Orthorhombic HfZr2TiN4 from first principles

The starting structure is that of ZrN (Fm-3m), with 1/4 of the Zr replaced by Ti and 1/4 of the Zr replaced by Hf in one ordered arrangement.

Method
Quantum ESPRESSO relaxed the cell in PBE, with GBRV 1.5 ultrasoft PBE pseudopotentials, cutoffs of 45 Ry for the orbitals and 360 Ry for the density, and Gaussian smearing of 0.1 eV. A copy was also relaxed with the machine-learned potential PET-MAD-S 1.6.

Computing times, on virtual CPUs of a shared server
Method | k-points | One run
PBE (Quantum ESPRESSO) | 11×8×6 | 2.2 min on 8 CPUs
rSCAN (VASP) | 11×8×6 | not given
PET-MAD-S 1.6 | n/a | under 1 s on 1 CPU
One run is the wall time to compute the 8-atom cell from scratch, at fixed geometry with those k-points, plus any analysis of its bands, orbitals and charges, which differs between methods.

The density of states is a broadened average over interpolated bands, and can be 20% or more from the value at the Fermi level itself.

Structure
The crystal is orthorhombic (Pmm2). Its primitive cell in POSCAR format:
HfZr2TiN4
1.0
3.1858 0 0
0 4.5138 0
0 0 6.3753
N Ti Zr Hf
4 1 2 1
Direct
0 0 0.9939
0.5 0.5 0.74
0 0 0.5058
0.5 0.5 0.2612
0 0.5 0.4966
0 0.5 0.0026
0.5 0 0.2551
0.5 0 0.7448

Stability
At 0 K, PET-MAD-S 1.6 finds no imaginary vibration in a supercell of 32 atoms.

Properties
Property | PBE | PET-MAD-S 1.6
Formation energy (eV/atom) | −1.719 | −1.940
Bulk modulus (GPa) | n/a | 219
Density of states within 0.4 eV of E_F (states/eV per atom) | 0.38 | n/a